Relaxed structures: MgY4ScOs2

Hydrostatic pressure was applied to MgY4ScOs2. The atoms and the lattice relaxed at each pressure.

MgY4ScOs2 (R-3m), at 1.5 GPa, relaxed in PBE (VASP):
{"group": "R-3m", "cell": {"a": 4.985, "c": 24.585}, "sites": [["Mg", "3b", 0, 0, 0.5], ["Os", "6c", 0, 0, 0.253], ["Sc", "3a", 0, 0, 0], ["Y", "6c", 0, 0, 0.1263], ["Y", "6c", 0, 0, 0.3768]]}

MgY4ScOs2 (R-3m), at 3 GPa, relaxed in PBE (VASP):
{"group": "R-3m", "cell": {"a": 4.959, "c": 24.442}, "sites": [["Mg", "3b", 0, 0, 0.5], ["Os", "6c", 0, 0, 0.2529], ["Sc", "3a", 0, 0, 0], ["Y", "6c", 0, 0, 0.1264], ["Y", "6c", 0, 0, 0.3768]]}

MgY4ScOs2 (R-3m), at 4.5 GPa, relaxed in PBE (VASP):
{"group": "R-3m", "cell": {"a": 4.935, "c": 24.309}, "sites": [["Mg", "3b", 0, 0, 0.5], ["Os", "6c", 0, 0, 0.2529], ["Sc", "3a", 0, 0, 0], ["Y", "6c", 0, 0, 0.1264], ["Y", "6c", 0, 0, 0.3768]]}
